Orthorhombic Ti4Ru3Ag from first principles

This crystal was modelled from Ti4Ru3Cu (Pmmm) by replacing Cu by Ag.

Method
The geometry is from r2SCAN (our DFT code, 500 eV cutoff) under symmetry constraints. Values from PBEsol (our DFT code) follow a separate relaxation.

Computing times, on virtual CPUs of a shared AMD EPYC server
Method | k-points | One run
r2SCAN (our DFT code) | 13×9×5 | 86 s on 1 CPU
PBEsol (our DFT code) | 13×9×5 | 46 s on 1 CPU
r2SCAN+D3(BJ)-ATM+SOC (our DFT code) | 13×9×5 | 1.9 min on 2 CPUs
MS0 (VASP) | 13×9×5 | not given
HSE06 (our DFT code) | 11×7×4 | 82 s on 6 CPUs
HSE12s+SOC (our DFT code) | 11×7×4 | 2.9 min on 16 CPUs
One run is the wall time to compute the 8-atom cell from scratch, at fixed geometry with those k-points, plus any analysis of its bands, orbitals and charges, which differs between methods.

The resistivity is only the part that phonons cause in a perfect, ordered crystal, by the Boltzmann equation with harmonic phonons and no thermal expansion. In tests, half of 74 compounds measured 1.1 to 2 times r2SCAN's value, or 1.2 to 2.1 times PBEsol's, in part from their defects. A quarter measured more, carbides often several times as much, and a few about a third less than was computed. The mean over directions is the inverse of the mean conductivity, and is near a polycrystal's value.

Structure
The crystal is orthorhombic, Pmmm (No. 47), with a = 3.090 Å, b = 4.431 Å, c = 8.769 Å. Its sites are Ti 1a (0, 0, 0), 1c (0, 0, 1/2), 2r (0, 1/2, 0.238); Ag 1h (1/2, 1/2, 1/2); Ru 1f (1/2, 1/2, 0), 2s (1/2, 0, 0.248).

Stability
At 0 K, r2SCAN finds no imaginary vibration in a supercell of 192 atoms.

Properties
Method | Formation energy (eV/atom) | Volume per atom (Å³) | Resistivity from phonons at 300 K (mean over directions), in μΩ cm | Bulk modulus (GPa)
r2SCAN | −0.532 | 15.01 | 25.8 | n/a
PBEsol | −0.485 | 14.69 | 24.6 | 202

It has no band gap in r2SCAN. It has none in HSE06 or HSE12s+SOC either.